Ba3SrCu4O8 (Cm)

This crystal was built from SrCuO2 (Cmcm) by replacing 75% of the Sr by Ba in an ordered pattern.

Structure relaxed by PBEsol in the program VASP. Relaxed separately: the machine-learned potential MACE-MPA-0.

Computing times, on virtual CPUs of a shared Intel Xeon server
Method | k-points | One run
PBEsol (VASP) | 6×6×4 | 4.5 min on 6 CPUs
r2SCAN (VASP) | 6×6×4 | 8.6 min on 8 CPUs
MACE-MPA-0 | n/a | under 1 s on 1 CPU
One run is the wall time to compute the 16-atom cell from scratch, at fixed geometry with those k-points, plus any analysis of its bands, orbitals and charges, which differs between methods.

The crystal is monoclinic (Cm). Its primitive cell in POSCAR format:
Ba3SrCu4O8
1.0
-3.8489 -0.0051 3.9886
3.8489 0.0051 3.9886
1.9354 8.143 0
O Cu Ba Sr
8 4 3 1
Direct
0.0385 0.7115 0.6479
0.5341 0.2159 0.6393
0.4629 0.7917 0.3535
0.9583 0.2871 0.3535
0.6383 0.1117 0.105
0.1653 0.5847 0.1097
0.8516 0.401 0.8963
0.349 0.8984 0.8963
0.1004 0.6496 0.8789
0.5893 0.1607 0.8734
0.4062 0.8451 0.1247
0.9049 0.3438 0.1247
0.9571 0.7929 0.3283
0.5441 0.7085 0.6697
0.0415 0.2059 0.6697
0.4585 0.2915 0.3292

Property | Method and value
Formation energy (eV/atom) | PBEsol gives −1.759, MACE-MPA-0 gives −1.781
Volume per atom (Å³) | PBEsol gives 15.62, MACE-MPA-0 gives 16.47
Bulk modulus (GPa) | MACE-MPA-0 gives 82

It has no band gap in PBEsol.

At 0 K, MACE-MPA-0 finds no imaginary vibration in a supercell of 64 atoms. Its PBEsol energy of mixing from SrCuO2 and BaCuO2 in the Cmcm structure is +10 meV/atom.